Cubic La7Tl from first principles

La7Tl was modelled from La7In (Fm-3m) by replacing In by Tl.

We optimised the atoms and lattice with plane-wave r2SCAN in our DFT code, keeping the symmetry. We then ran the hybrid HSE06 (our DFT code) on the result. For comparison we relaxed it with PBEsol (Quantum ESPRESSO) and the machine-learned potential SevenNet-0.

Computing times, on virtual CPUs of a shared AMD EPYC server
Method | k-points | One run
r2SCAN (our DFT code) | 6×6×6 | 39 s on 1 CPU
r2SCAN (VASP) | 6×6×6 | not given
PBEsol (Quantum ESPRESSO) | 6×6×6 | not given
LAK (VASP) | 6×6×6 | not given
mBEEF (VASP) | 6×6×6 | not given
HSE06 (our DFT code) | 5×5×5 | 33 s on 4 CPUs
SevenNet-0 | n/a | under 1 s on 1 CPU
One run is the wall time to compute the 8-atom cell from scratch, at fixed geometry with those k-points, plus any analysis of its bands, orbitals and charges, which differs between methods.

HSE06 tends to make a metal's bands too wide and its moments too large, so a GGA is often nearer to measurement. The density of states is a broadened average over interpolated bands, and can be 20% or more from the value at the Fermi level itself.

The crystal is cubic (Fm-3m). Its primitive cell in fractional coordinates:
a, b, c = 7.28, 7.28, 7.28 Å; α, β, γ = 60°, 60°, 60°
Tl 0.5 0.5 0.5
La 0 0 0
La 0.5 0 0
La 0.5 0 0.5
La 0 0.5 0.5
La 0 0.5 0
La 0.5 0.5 0
La 0 0 0.5

At 0 K, SevenNet-0 finds a vibration that is very soft or unstable.

Formation energy (eV/atom): r2SCAN gives −0.122, PBEsol gives −0.121, SevenNet-0 gives −0.103
Volume per atom (Å³): r2SCAN gives 34.11, PBEsol gives 31.93, SevenNet-0 gives 34.86
Bulk modulus (GPa): SevenNet-0 gives 27
Density of states at E_F (states/eV per atom): r2SCAN gives 1.34, HSE06 gives 1.06, PBEsol gives 1.25

It has no band gap in r2SCAN, and the states at the Fermi level are mainly La d. It has none in HSE06 either. LDA in the program GPAW has no result, as it didn't converge within the allowed steps.